Relaxed structures: InGa2AsSb2

In InGa2AsSb2, one Sb atom in 8 (next to 1 Ga and 3 In) was replaced by Se or Sn. All runs used one cell of 24 atoms, in which the atoms and the lattice relaxed.

Se substituting for Sb (next to 1 Ga and 3 In) in InGa2AsSb2 (P3m1), 1 in 8, relaxed in r2SCAN (VASP):
{"group": "P3m1", "cell": {"a": 8.656, "c": 10.65}, "sites": [["As", "1c", "2/3", "1/3", 0.3975], ["As", "3d", 0.1647, 0.3294, 0.4053], ["Ga", "1a", 0, 0, 0.0008], ["Ga", "1b", "1/3", "2/3", 0.3462], ["Ga", "3d", 0.0006, 0.5003, 0.0089], ["Ga", "3d", 0.3312, 0.1656, 0.3401], ["In", "1c", "2/3", "1/3", 0.6438], ["In", "3d", 0.1669, 0.3338, 0.6522], ["Sb", "1b", "1/3", "2/3", 0.0935], ["Sb", "3d", 0.3313, 0.1657, 0.0877], ["Sb", "3d", 0.5025, 0.005, 0.7603], ["Se", "1a", 0, 0, 0.755]]}

Se substituting for Sb (next to 1 Ga and 3 In) in InGa2AsSb2 (P3m1), 1 in 8, relaxed in PBEsol (GPAW):
{"group": "P3m1", "cell": {"a": 8.613, "c": 10.604}, "sites": [["As", "1c", "2/3", "1/3", 0.3972], ["As", "3d", 0.165, 0.33, 0.4059], ["Ga", "1a", 0, 0, 0.999], ["Ga", "1b", "1/3", "2/3", 0.346], ["Ga", "3d", 0.0005, 0.5003, 0.0091], ["Ga", "3d", 0.331, 0.1655, 0.3397], ["In", "1c", "2/3", "1/3", 0.6435], ["In", "3d", 0.167, 0.334, 0.6528], ["Sb", "1b", "1/3", "2/3", 0.0937], ["Sb", "3d", 0.3308, 0.1654, 0.0877], ["Sb", "3d", 0.5028, 0.0055, 0.7602], ["Se", "1a", 0, 0, 0.7541]]}

Se substituting for Sb (next to 1 Ga and 3 In) in InGa2AsSb2 (P3m1), 1 in 8, relaxed in LDA (CP2K):
{"group": "P3m1", "cell": {"a": 8.543, "c": 10.525}, "sites": [["As", "1c", "2/3", "1/3", 0.3966], ["As", "3d", 0.165, 0.3299, 0.4052], ["Ga", "1a", 0, 0, 0.9997], ["Ga", "1b", "1/3", "2/3", 0.3456], ["Ga", "3d", 0.0005, 0.5002, 0.0093], ["Ga", "3d", 0.331, 0.1655, 0.3393], ["In", "1c", "2/3", "1/3", 0.6435], ["In", "3d", 0.1669, 0.3337, 0.6529], ["Sb", "1b", "1/3", "2/3", 0.0936], ["Sb", "3d", 0.331, 0.1655, 0.0877], ["Sb", "3d", 0.5027, 0.0054, 0.7607], ["Se", "1a", 0, 0, 0.7556]]}

Sn substituting for Sb (next to 1 Ga and 3 In) in InGa2AsSb2 (P3m1), 1 in 8, relaxed in r2SCAN (VASP):
{"group": "P3m1", "cell": {"a": 8.605, "c": 10.778}, "sites": [["As", "1c", "2/3", "1/3", 0.409], ["As", "3d", 0.1671, 0.3342, 0.403], ["Ga", "1a", 0, 0, 0.0085], ["Ga", "1b", "1/3", "2/3", 0.3368], ["Ga", "3d", 0.3356, 0.1678, 0.3387], ["Ga", "3d", 0.5001, 0.0001, 0.0056], ["In", "1c", "2/3", "1/3", 0.6544], ["In", "3d", 0.1628, 0.3256, 0.647], ["Sb", "1b", "1/3", "2/3", 0.0892], ["Sb", "3d", 0.0041, 0.502, 0.7595], ["Sb", "3d", 0.3341, 0.1671, 0.0912], ["Sn", "1a", 0, 0, 0.7675]]}

Sn substituting for Sb (next to 1 Ga and 3 In) in InGa2AsSb2 (P3m1), 1 in 8, relaxed in LDA (CP2K):
{"group": "P3m1", "cell": {"a": 8.5, "c": 10.64}, "sites": [["As", "1c", "2/3", "1/3", 0.409], ["As", "3d", 0.1669, 0.3339, 0.4027], ["Ga", "1a", 0, 0, 0.0078], ["Ga", "1b", "1/3", "2/3", 0.337], ["Ga", "3d", 0.3357, 0.1678, 0.3386], ["Ga", "3d", 0.5001, 0.0002, 0.0057], ["In", "1c", "2/3", "1/3", 0.6551], ["In", "3d", 0.1621, 0.3241, 0.6474], ["Sb", "1b", "1/3", "2/3", 0.0894], ["Sb", "3d", 0.0048, 0.5024, 0.7595], ["Sb", "3d", 0.3339, 0.1669, 0.091], ["Sn", "1a", 0, 0, 0.7673]]}
